Relaxed structures: YbPdCu4

In YbPdCu4, every Cu atom was replaced by Li, Ag or Au. Each began in the structure of YbPdCu4, and the atoms and the lattice relaxed within its symmetry.

YbPdCu4 (F-43m), relaxed in optB88-vdW (VASP):
{"group": "F-43m", "cell": {"a": 7.013}, "sites": [["Cu", "16e", 0.1246, 0.1246, 0.6246], ["Pd", "4c", 0.25, 0.25, 0.25], ["Yb", "4a", 0, 0, 0]]}

YbPdCu4 (F-43m), relaxed in MS1 (VASP):
{"group": "F-43m", "cell": {"a": 6.898}, "sites": [["Cu", "16e", 0.1244, 0.1244, 0.6244], ["Pd", "4c", 0.25, 0.25, 0.25], ["Yb", "4a", 0, 0, 0]]}

YbPdLi4 (F-43m), unstable to distortion according to a learned potential, relaxed in PBEsol (our DFT code):
{"group": "F-43m", "cell": {"a": 7.47}, "sites": [["Li", "16e", 0.1223, 0.1223, 0.6223], ["Pd", "4c", 0.25, 0.25, 0.25], ["Yb", "4a", 0, 0, 0]]}

YbPdLi4 (F-43m), unstable to distortion according to a learned potential, relaxed in r2SCAN+SOC (our DFT code):
{"group": "F-43m", "cell": {"a": 7.538}, "sites": [["Li", "16e", 0.1222, 0.1222, 0.6222], ["Pd", "4c", 0.25, 0.25, 0.25], ["Yb", "4a", 0, 0, 0]]}

YbPdLi4 (F-43m), unstable to distortion according to a learned potential, relaxed in HSE06 (our DFT code):
{"group": "F-43m", "cell": {"a": 7.703}, "sites": [["Li", "16e", 0.1223, 0.1223, 0.6223], ["Pd", "4c", 0.25, 0.25, 0.25], ["Yb", "4a", 0, 0, 0]]}

YbPdAg4 (F-43m), relaxed in PBEsol (our DFT code):
{"group": "F-43m", "cell": {"a": 7.614}, "sites": [["Ag", "16e", 0.1246, 0.1246, 0.6246], ["Pd", "4c", 0.25, 0.25, 0.25], ["Yb", "4a", 0, 0, 0]]}

YbPdAg4 (F-43m), relaxed in r2SCAN+SOC (our DFT code):
{"group": "F-43m", "cell": {"a": 7.686}, "sites": [["Ag", "16e", 0.1246, 0.1246, 0.6246], ["Pd", "4c", 0.25, 0.25, 0.25], ["Yb", "4a", 0, 0, 0]]}

YbPdAg4 (F-43m), relaxed in HSE06 (our DFT code):
{"group": "F-43m", "cell": {"a": 7.801}, "sites": [["Ag", "16e", 0.1246, 0.1246, 0.6246], ["Pd", "4c", 0.25, 0.25, 0.25], ["Yb", "4a", 0, 0, 0]]}

YbPdAu4 (F-43m), unstable to distortion according to a learned potential, relaxed in PBEsol (our DFT code):
{"group": "F-43m", "cell": {"a": 7.647}, "sites": [["Au", "16e", 0.1246, 0.1246, 0.6246], ["Pd", "4c", 0.25, 0.25, 0.25], ["Yb", "4a", 0, 0, 0]]}

YbPdAu4 (F-43m), unstable to distortion according to a learned potential, relaxed in optB88-vdW (VASP):
{"group": "F-43m", "cell": {"a": 7.752}, "sites": [["Au", "16e", 0.1248, 0.1248, 0.6248], ["Pd", "4c", 0.25, 0.25, 0.25], ["Yb", "4a", 0, 0, 0]]}

YbPdAu4 (F-43m), unstable to distortion according to a learned potential, relaxed in MS1 (VASP):
{"group": "F-43m", "cell": {"a": 7.611}, "sites": [["Au", "16e", 0.1247, 0.1247, 0.6247], ["Pd", "4c", 0.25, 0.25, 0.25], ["Yb", "4a", 0, 0, 0]]}

YbPdAu4 (F-43m), unstable to distortion according to a learned potential, relaxed in r2SCAN+SOC (our DFT code):
{"group": "F-43m", "cell": {"a": 7.691}, "sites": [["Au", "16e", 0.1246, 0.1246, 0.6246], ["Pd", "4c", 0.25, 0.25, 0.25], ["Yb", "4a", 0, 0, 0]]}

YbPdAu4 (F-43m), unstable to distortion according to a learned potential, relaxed in HSE06 (our DFT code):
{"group": "F-43m", "cell": {"a": 7.771}, "sites": [["Au", "16e", 0.1247, 0.1247, 0.6247], ["Pd", "4c", 0.25, 0.25, 0.25], ["Yb", "4a", 0, 0, 0]]}

YbPdAg4 (F-43m), held on the lattice of YbPdCu4, relaxed in r2SCAN (our DFT code):
{"group": "F-43m", "cell": {"a": 6.989}, "sites": [["Ag", "16e", 0.1247, 0.1247, 0.6247], ["Pd", "4c", 0.25, 0.25, 0.25], ["Yb", "4a", 0, 0, 0]]}

YbPdAg4 (F-43m), held on the lattice of YbPdCu4, relaxed in PBEsol (our DFT code):
{"group": "F-43m", "cell": {"a": 6.943}, "sites": [["Ag", "16e", 0.1247, 0.1247, 0.6247], ["Pd", "4c", 0.25, 0.25, 0.25], ["Yb", "4a", 0, 0, 0]]}

YbPdAg4 (F-43m), held on the lattice of YbPdCu4, relaxed in r2SCAN+SOC (our DFT code):
{"group": "F-43m", "cell": {"a": 6.983}, "sites": [["Ag", "16e", 0.1247, 0.1247, 0.6247], ["Pd", "4c", 0.25, 0.25, 0.25], ["Yb", "4a", 0, 0, 0]]}

YbPdAg4 (F-43m), held on the lattice of YbPdCu4, relaxed in HSE06 (our DFT code):
{"group": "F-43m", "cell": {"a": 7.121}, "sites": [["Ag", "16e", 0.1247, 0.1247, 0.6247], ["Pd", "4c", 0.25, 0.25, 0.25], ["Yb", "4a", 0, 0, 0]]}
